Relaxed structures: C2N2

Hydrostatic pressure was applied to C2N2. The atoms and the lattice relaxed at each pressure.

C2N2 (Pbca), at 0.5 GPa, relaxed in rev-vdW-DF2 (Quantum ESPRESSO):
{"group": "Pbca", "cell": {"a": 5.872, "b": 6.916, "c": 6.079}, "sites": [["C", "8c", 0.0979, 0.5472, 0.5297], ["N", "8c", 0.2349, 0.1269, 0.5805]]}

C2N2 (Pbca), at 0.5 GPa, relaxed in r2SCAN+D3(BJ) (VASP):
{"group": "Pbca", "cell": {"a": 5.884, "b": 6.889, "c": 5.972}, "sites": [["C", "8c", 0.0971, 0.5481, 0.5291], ["N", "8c", 0.2376, 0.1291, 0.5785]]}

C2N2 (Pbca), at 1 GPa, relaxed in HSE06+D3 (VASP):
{"group": "Pbca", "cell": {"a": 5.904, "b": 6.937, "c": 6.093}, "sites": [["C", "8c", 0.0964, 0.5487, 0.5301], ["N", "8c", 0.2414, 0.1297, 0.5806]]}

C2N2 (Pbca), at 1 GPa, relaxed in rev-vdW-DF2 (Quantum ESPRESSO):
{"group": "Pbca", "cell": {"a": 5.794, "b": 6.835, "c": 5.971}, "sites": [["C", "8c", 0.0998, 0.5474, 0.5291], ["N", "8c", 0.2297, 0.1273, 0.5788]]}

C2N2 (Pbca), at 1 GPa, relaxed in r2SCAN+D3(BJ) (VASP):
{"group": "Pbca", "cell": {"a": 5.817, "b": 6.821, "c": 5.871}, "sites": [["C", "8c", 0.0988, 0.5483, 0.5282], ["N", "8c", 0.2329, 0.1294, 0.5761]]}

C2N2 (Pbca), at 2 GPa, relaxed in HSE06+D3 (VASP):
{"group": "Pbca", "cell": {"a": 5.768, "b": 6.805, "c": 5.921}, "sites": [["C", "8c", 0.0998, 0.5487, 0.5289], ["N", "8c", 0.2319, 0.1295, 0.5773]]}

C2N2 (Pbca), at 2 GPa, relaxed in rev-vdW-DF2 (Quantum ESPRESSO):
{"group": "Pbca", "cell": {"a": 5.689, "b": 6.713, "c": 5.806}, "sites": [["C", "8c", 0.1023, 0.5479, 0.5281], ["N", "8c", 0.2226, 0.1282, 0.5762]]}

C2N2 (Pbca), at 2 GPa, relaxed in r2SCAN+D3(BJ) (VASP):
{"group": "Pbca", "cell": {"a": 5.696, "b": 6.703, "c": 5.754}, "sites": [["C", "8c", 0.1015, 0.5485, 0.5281], ["N", "8c", 0.2256, 0.1296, 0.5758]]}
